Crystal record: Y4PAsSb2 (P2/m)

Y4PAsSb2 was modelled from Sc4PAsSb2 (P2/m) by replacing Sc by Y.

We optimised the atoms and lattice with plane-wave r2SCAN in VASP, keeping the symmetry. For comparison we relaxed it with PBEsol (VASP) and the machine-learned potential PET-OMAD-S.

Computing times, on virtual CPUs of a shared Intel Xeon server
Method | k-points | One run
r2SCAN (VASP) | 6×10×6 | 3.3 min on 6 CPUs
PBEsol (VASP) | 6×10×6 | 4.6 min on 2 CPUs
r2SCAN-L (VASP) | 6×10×6 | 17 min on 2 CPUs
HSE06 (VASP) | 6×8×6 | 92 min on 16 CPUs
PET-OMAD-S | n/a | under 1 s on 1 CPU
One run is the wall time to compute the 8-atom cell from scratch, at fixed geometry with those k-points, plus any analysis of its bands, orbitals and charges, which differs between methods. HSE06 (VASP) takes its exact exchange from every second k-point along each axis.

The formation energy's elemental references include orthorhombic P. The density of states is a broadened average over interpolated bands, and can be 20% or more from the value at the Fermi level itself.

Property | r2SCAN | PBEsol | PET-OMAD-S
Formation energy (eV/atom) | −1.605 | −1.390 | −1.405
Volume per atom (Å³) | 26.71 | 25.58 | 25.58
Bulk modulus (GPa) | n/a | n/a | 73
Density of states at E_F (states/eV per atom) | 0.11 | 0.17 | n/a

It has no band gap in r2SCAN, and the states at the Fermi level are mainly Y d and Sb p. It has none in HSE06 either.

At 0 K, PET-OMAD-S finds no imaginary vibration in a supercell of 16 atoms.

The crystal is monoclinic (P2/m). Its primitive cell in extended XYZ format, in Å:
8
Lattice="7.2881 0 -0.006 0 4.2063 0 -2.4235 0 6.9727" pbc="T T T"
P 2.432 0 3.483
Y 0.026 0 5.094
Y 4.838 0 1.872
Y 1.238 2.103 1.888
Y 3.627 2.103 5.078
As -1.212 2.103 3.486
Sb 0 0 0
Sb 3.644 2.103 -0.003